Relaxed structures: InN

Films of InN with (110) faces were cut to different thicknesses. Each has the bulk's composition, and bare surfaces. The in-plane lattice was held at the bulk's, and all atoms relaxed.

InN (F-43m), relaxed in AM05 (SIESTA):
{"group": "F-43m", "cell": {"a": 5.029}, "sites": [["In", "4a", 0, 0, 0], ["N", "4d", 0.25, 0.25, 0.75]]}

The (110) surface of InN (F-43m), 5.4 Å film, relaxed in r2SCAN (VASP):
6
Lattice="3.5387 0 0 0 5.0044 0 0 0 16.5721" pbc="T T F"
N 0 1.318 6.472
In 1.769 2.361 6.663
In 0 0.059 8.286
N 1.769 3.843 8.286
In 1.769 2.361 9.909
N 0 1.318 10.1

The (110) surface of InN (F-43m), 5.4 Å film, relaxed in AM05 (SIESTA):
6
Lattice="3.5563 0 0 0 5.0294 0 0 0 16.5721" pbc="T T F"
N 0 1.309 6.423
In 1.778 2.366 6.674
In 0 0.088 8.286
N 1.778 3.879 8.286
In 1.778 2.366 9.898
N 0 1.309 10.149

The (110) surface of InN (F-43m), 8.9 Å film, relaxed in r2SCAN (VASP):
10
Lattice="3.5387 0 0 0 5.0044 0 0 0 20.1441" pbc="T T F"
N 0 1.291 6.494
In 1.769 2.327 6.722
In 0 0.038 8.266
N 1.769 3.812 8.291
N 0 1.288 10.072
In 1.769 2.542 10.072
In 0 0.038 11.878
N 1.769 3.812 11.853
In 1.769 2.327 13.422
N 0 1.291 13.65

The (110) surface of InN (F-43m), 8.9 Å film, relaxed in AM05 (SIESTA):
10
Lattice="3.5563 0 0 0 5.0294 0 0 0 20.1441" pbc="T T F"
N 0 1.278 6.435
In 1.778 2.324 6.731
In 0 0.053 8.25
N 1.778 3.842 8.282
N 0 1.303 10.072
In 1.778 2.565 10.072
In 0 0.053 11.894
N 1.778 3.842 11.862
In 1.778 2.324 13.413
N 0 1.278 13.709

The (110) surface of InN (F-43m), 12.5 Å film, relaxed in r2SCAN (VASP):
14
Lattice="3.5387 0 0 0 5.0044 0 0 0 23.7162" pbc="T T F"
N 0 1.278 6.508
In 1.769 2.314 6.74
In 0 0.02 8.274
N 1.769 3.797 8.308
N 0 1.279 10.078
In 1.769 2.532 10.101
In 0 0.043 11.858
N 1.769 3.793 11.858
N 0 1.279 13.638
In 1.769 2.532 13.615
In 0 0.02 15.442
N 1.769 3.797 15.408
In 1.769 2.314 16.976
N 0 1.278 17.209

The (110) surface of InN (F-43m), 12.5 Å film, relaxed in PBE (Quantum ESPRESSO):
14
Lattice="3.5644 0 0 0 5.0408 0 0 0 23.7162" pbc="T T F"
N 0 1.286 6.462
In 1.782 2.325 6.705
In 0 0.021 8.248
N 1.782 3.826 8.278
N 0 1.29 10.066
In 1.782 2.551 10.088
In 0 0.044 11.858
N 1.782 3.821 11.858
In 1.782 2.551 13.628
N 0 1.29 13.65
N 1.782 3.826 15.438
In 0 0.021 15.468
In 1.782 2.325 17.011
N 0 1.286 17.255

The (110) surface of InN (F-43m), 12.5 Å film, relaxed in AM05 (SIESTA):
14
Lattice="3.5563 0 0 0 5.0294 0 0 0 23.7162" pbc="T T F"
N 0 1.262 6.444
In 1.778 2.307 6.745
In 0 0.031 8.252
N 1.778 3.823 8.294
N 0 1.293 10.068
In 1.778 2.551 10.096
In 0 0.051 11.858
N 1.778 3.821 11.858
N 0 1.293 13.648
In 1.778 2.551 13.62
N 1.778 3.823 15.422
In 0 0.031 15.464
In 1.778 2.307 16.971
N 0 1.262 17.272

The (110) surface of InN (F-43m), 16.1 Å film, relaxed in r2SCAN (VASP):
18
Lattice="3.5387 0 0 0 5.0044 0 0 0 27.2882" pbc="T T F"
N 0 1.27 6.524
In 1.769 2.306 6.757
In 0 0.012 8.29
N 1.769 3.788 8.324
N 0 1.272 10.093
In 1.769 2.524 10.119
In 0 0.031 11.868
N 1.769 3.783 11.875
N 0 1.278 13.644
In 1.769 2.529 13.644
In 0 0.031 15.42
N 1.769 3.783 15.413
N 0 1.272 17.195
In 1.769 2.524 17.17
In 0 0.012 18.999
N 1.769 3.788 18.964
In 1.769 2.306 20.532
N 0 1.27 20.765

The (110) surface of InN (F-43m), 16.1 Å film, relaxed in PBE (Quantum ESPRESSO):
18
Lattice="3.5644 0 0 0 5.0408 0 0 0 27.2882" pbc="T T F"
N 0 1.278 6.465
In 1.782 2.317 6.709
In 0 0.012 8.251
N 1.782 3.817 8.281
N 0 1.282 10.068
In 1.782 2.544 10.093
In 0 0.033 11.856
N 1.782 3.811 11.862
N 0 1.288 13.644
In 1.782 2.548 13.644
In 0 0.033 15.432
N 1.782 3.811 15.426
N 0 1.282 17.22
In 1.782 2.544 17.195
In 0 0.012 19.038
N 1.782 3.817 19.007
In 1.782 2.317 20.58
N 0 1.278 20.824

The (110) surface of InN (F-43m), 16.1 Å film, relaxed in AM05 (SIESTA):
18
Lattice="3.5563 0 0 0 5.0294 0 0 0 27.2882" pbc="T T F"
N 0 1.253 6.453
In 1.778 2.298 6.755
In 0 0.021 8.26
N 1.778 3.813 8.304
N 0 1.283 10.076
In 1.778 2.542 10.107
In 0 0.038 11.86
N 1.778 3.809 11.869
N 0 1.291 13.644
In 1.778 2.547 13.644
In 0 0.038 15.428
N 1.778 3.809 15.419
N 0 1.283 17.213
In 1.778 2.542 17.181
In 0 0.021 19.028
N 1.778 3.813 18.984
In 1.778 2.298 20.533
N 0 1.253 20.835
